Relaxed structures: Mg3ZnO4

In Mg3ZnO4, one Zn atom in 4 was replaced by Ag or Au. All runs used one cell of 32 atoms, in which the atoms and the lattice relaxed.

Ag substituting for Zn in Mg3ZnO4 (Cmmm), 1 in 4, spin-polarized, relaxed in PBEsol (VASP):
{"group": "Fmmm", "cell": {"a": 6.0, "b": 11.968, "c": 17.181}, "sites": [["Ag", "4a", 0, 0, 0], ["Mg", "8h", 0, 0.248, 0], ["Mg", "8i", 0, 0, 0.2518], ["Mg", "32p", 0.2489, 0.1252, 0.1264], ["O", "8i", 0, 0, 0.1352], ["O", "8i", 0, 0, 0.3738], ["O", "16k", 0.25, 0.1242, 0.25], ["O", "16m", 0, 0.2496, 0.1231], ["O", "16o", 0.2417, 0.131, 0.5], ["Zn", "4b", 0, 0, 0.5], ["Zn", "8c", 0, 0.25, 0.25]]}

Au substituting for Zn in Mg3ZnO4 (Cmmm), 1 in 4, spin-polarized, relaxed in PBEsol (VASP):
{"group": "Fmmm", "cell": {"a": 5.986, "b": 11.922, "c": 17.438}, "sites": [["Au", "4a", 0, 0, 0], ["Mg", "8h", 0, 0.2483, 0], ["Mg", "8i", 0, 0, 0.2532], ["Mg", "32p", 0.2473, 0.125, 0.1273], ["O", "8i", 0, 0, 0.1402], ["O", "8i", 0, 0, 0.3736], ["O", "16k", 0.25, 0.1257, 0.25], ["O", "16m", 0, 0.2498, 0.122], ["O", "16o", 0.2415, 0.1304, 0.5], ["Zn", "4b", 0, 0, 0.5], ["Zn", "8c", 0, 0.25, 0.25]]}
